Computed properties of Ba2Zn3Ag (R-3m)

Ba2Zn3Ag was derived from Ba2Mg3Ag (R-3m) by replacing Mg by Zn.

r2SCAN: meta-GGA DFT (our DFT code), gave the structure
PBEsol: plane-wave DFT (our DFT code), relaxed for itself

Computing times, on virtual CPUs of a shared AMD EPYC server
Method | k-points | One run
r2SCAN (our DFT code) | 8×8×8 | 74 s on 1 CPU
PBEsol (our DFT code) | 8×8×8 | 44 s on 1 CPU
TPSS (VASP) | 8×8×8 | not given
HSE06 (our DFT code) | 7×7×7 | 41 s on 6 CPUs
HSE03+SOC (our DFT code) | 7×7×7 | 2.2 min on 16 CPUs
One run is the wall time to compute the 6-atom cell from scratch, at fixed geometry with those k-points, plus any analysis of its bands, orbitals and charges, which differs between methods.

A machine-learned potential finds that this structure, once disturbed, distorts and gains at least 38 meV per atom. The plasma energy is the unscreened one, from the bands' slopes on the Fermi surface, which was sampled on a fine grid of its own, and not on the k-mesh. It is not the plasmon's energy, which is shifted by transitions between bands. Among metals that have been measured, Drude fits to optical data mostly come within 10% of such values for simple and noble metals. They are up to about 40% lower for transition metals and their compounds, and lower still for strongly correlated ones. The mean over directions is a root mean square. The product ρλ of resistivity and mean free path follows from the Fermi surface alone, which was sampled on a fine grid of its own, and not on the k-mesh. It assumes one mean free path λ for all electrons, and gives neither ρ nor λ by itself. The smaller it is, the less resistivity a thin film's or wire's surfaces add. As a guide to real films it is rough: among metals that have been measured, fits to resistivity against thickness match it for some, and are larger for most, at times tenfold. The mean over directions is a harmonic one.

data_Ba2Zn3Ag
_symmetry_space_group_name_H-M 'R-3m'
_symmetry_Int_Tables_number 166
_cell_length_a 5.852
_cell_length_b 5.852
_cell_length_c 15.371
_cell_angle_alpha 90
_cell_angle_beta 90
_cell_angle_gamma 120
loop_
_atom_site_label
_atom_site_fract_x
_atom_site_fract_y
_atom_site_fract_z
Zn1 0 0.5 0.5
Ag1 0 0 0
Ba1 0 0 0.3767

At 0 K, PBEsol finds no imaginary vibration at the zone centre, though the machine-learned potential SevenNet-l3i5 finds it unstable, with imaginary vibration at the zone centre (down to 62i cm⁻¹).

Property | Method and value
Formation energy (eV/atom) | r2SCAN gives −0.105, PBEsol gives −0.111
Volume per atom (Å³) | r2SCAN gives 25.33, PBEsol gives 24.00
Drude plasma energy (mean over directions), in eV | r2SCAN gives 4.31, PBEsol gives 4.34
Resistivity times mean free path, ρλ (mean over directions), in 10⁻¹⁶ Ω m² | r2SCAN gives 12.5, PBEsol gives 11.2

It has no band gap in r2SCAN, and the states at the Fermi level are mainly Zn p and Ba d. It has none in HSE06 or HSE03+SOC either.